Relaxed structures: BaIr2Tl5

Hydrostatic pressure was applied to BaIr2Tl5. The atoms and the lattice relaxed at each pressure.

BaIr2Tl5 (Immm), relaxed in PBEsol (VASP):
{"group": "Immm", "cell": {"a": 4.41, "b": 7.937, "c": 11.537}, "sites": [["Ba", "2a", 0, 0, 0], ["Ir", "4j", 0, 0.5, 0.2268], ["Tl", "2d", 0, 0.5, 0], ["Tl", "8l", 0, 0.2072, 0.3488]]}

BaIr2Tl5 (Immm), at 1.5 GPa, relaxed in r2SCAN (VASP):
{"group": "Immm", "cell": {"a": 4.445, "b": 7.932, "c": 11.593}, "sites": [["Ba", "2a", 0, 0, 0], ["Ir", "4j", 0, 0.5, 0.2255], ["Tl", "2d", 0, 0.5, 0], ["Tl", "8l", 0, 0.2083, 0.3489]]}

BaIr2Tl5 (Immm), at 1.5 GPa, relaxed in PBEsol (VASP):
{"group": "Immm", "cell": {"a": 4.34, "b": 7.943, "c": 11.432}, "sites": [["Ba", "2a", 0, 0, 0], ["Ir", "4j", 0, 0.5, 0.229], ["Tl", "2d", 0, 0.5, 0], ["Tl", "8l", 0, 0.2074, 0.3503]]}

BaIr2Tl5 (Immm), at 3 GPa, relaxed in r2SCAN (VASP):
{"group": "Immm", "cell": {"a": 4.377, "b": 7.937, "c": 11.495}, "sites": [["Ba", "2a", 0, 0, 0], ["Ir", "4j", 0, 0.5, 0.2275], ["Tl", "2d", 0, 0.5, 0], ["Tl", "8l", 0, 0.2084, 0.3503]]}

BaIr2Tl5 (Immm), at 3 GPa, relaxed in PBEsol (VASP):
{"group": "Immm", "cell": {"a": 4.282, "b": 7.945, "c": 11.34}, "sites": [["Ba", "2a", 0, 0, 0], ["Ir", "4j", 0, 0.5, 0.2308], ["Tl", "2d", 0, 0.5, 0], ["Tl", "8l", 0, 0.2075, 0.3514]]}

BaIr2Tl5 (Immm), at 4.5 GPa, relaxed in r2SCAN (VASP):
{"group": "Immm", "cell": {"a": 4.318, "b": 7.939, "c": 11.41}, "sites": [["Ba", "2a", 0, 0, 0], ["Ir", "4j", 0, 0.5, 0.2292], ["Tl", "2d", 0, 0.5, 0], ["Tl", "8l", 0, 0.2085, 0.3513]]}

BaIr2Tl5 (Immm), at 4.5 GPa, relaxed in PBEsol (VASP):
{"group": "Immm", "cell": {"a": 4.23, "b": 7.946, "c": 11.259}, "sites": [["Ba", "2a", 0, 0, 0], ["Ir", "4j", 0, 0.5, 0.2324], ["Tl", "2d", 0, 0.5, 0], ["Tl", "8l", 0, 0.2075, 0.3522]]}
